Relaxed structures: Ac

In pure Ac, a fraction x of the Ac atoms was replaced by La. Every composition used one cell of 4 atoms, and the atoms and the lattice relaxed.

Ac (Fm-3m), relaxed in r2SCAN:
{"group": "Fm-3m", "cell": {"a": 5.702}, "sites": [["Ac", "4a", 0, 0, 0]]}

Ac (Fm-3m), relaxed in r2SCAN+rVV10:
{"group": "Fm-3m", "cell": {"a": 5.64}, "sites": [["Ac", "4a", 0, 0, 0]]}

LaAc3 (Pm-3m), relaxed in PBEsol:
{"group": "Pm-3m", "cell": {"a": 5.435}, "sites": [["Ac", "3c", 0, 0.5, 0.5], ["La", "1a", 0, 0, 0]]}

LaAc (P4/mmm), relaxed in r2SCAN:
{"group": "P4/mmm", "cell": {"a": 3.954, "c": 5.295}, "sites": [["Ac", "1d", 0.5, 0.5, 0.5], ["La", "1a", 0, 0, 0]]}

LaAc (P4/mmm), relaxed in PBEsol:
{"group": "P4/mmm", "cell": {"a": 3.804, "c": 5.23}, "sites": [["Ac", "1d", 0.5, 0.5, 0.5], ["La", "1a", 0, 0, 0]]}

LaAc (P4/mmm), relaxed in r2SCAN+rVV10:
{"group": "P4/mmm", "cell": {"a": 3.906, "c": 5.24}, "sites": [["Ac", "1d", 0.5, 0.5, 0.5], ["La", "1a", 0, 0, 0]]}

La3Ac (Pm-3m), relaxed in PBEsol:
{"group": "Pm-3m", "cell": {"a": 5.229}, "sites": [["Ac", "1b", 0.5, 0.5, 0.5], ["La", "3d", 0, 0, 0.5]]}
